Hf2Ni8AsP3 (Amm2)

Hf2Ni8AsP3 was modelled from HfNi4As2 (P42/mnm) by replacing 75% of the As by P in an ordered pattern.

r2SCAN: meta-GGA DFT (VASP), gave the structure
PET-OMat-S: machine-learned potential, relaxed for itself

Computing times, on virtual CPUs of a shared Intel Xeon server
Method | k-points | One run
r2SCAN (VASP) | 5×5×9 | not given
r2SCAN (GPAW) | 5×5×9 | 9.4 min on 8 CPUs
revTPSS (VASP) | 5×5×9 | not given
PET-OMat-S | n/a | under 1 s on 1 CPU
One run is the wall time to compute the 14-atom cell from scratch, at fixed geometry with those k-points, plus any analysis of its bands, orbitals and charges, which differs between methods.

The properties listed below are for a state with no moment on Ni. The formation energy's elemental references include orthorhombic P. The density of states is a broadened average over interpolated bands, and can be 20% or more from the value at the Fermi level itself. The k-mesh alone can make changes of about 3% in the density of states, so its trend here is hardly resolved.

The crystal is orthorhombic (Amm2). Its primitive cell in POSCAR format:
Hf2Ni8AsP3
1.0
6.9103 -0.0016 0
-0.0016 6.9103 0
0 0 3.5696
Ni P As Hf
8 3 1 2
Direct
0.1678 0.5738 0.5
0.8318 0.4148 0.5
0.3423 0.0955 0
0.6691 0.9183 0
0.5852 0.1682 0.5
0.4262 0.8322 0.5
0.0817 0.3309 0
0.9045 0.6577 0
0.7215 0.7199 0.5
0.2801 0.2785 0.5
0.7802 0.2198 0
0.2146 0.7854 0
0.5031 0.4969 0
0.9919 0.0081 0.5

Property | r2SCAN | PET-OMat-S
Formation energy (eV/atom) | −0.736 | −0.707
Volume per atom (Å³) | 12.18 | 12.43
Bulk modulus (GPa) | n/a | 190
Density of states within 0.4 eV of E_F (states/eV per atom) | 0.65 | n/a

It has no band gap in r2SCAN, and the states at the Fermi level are mainly Ni d.

At 0 K, PET-OMat-S finds no imaginary vibration in a supercell of 28 atoms.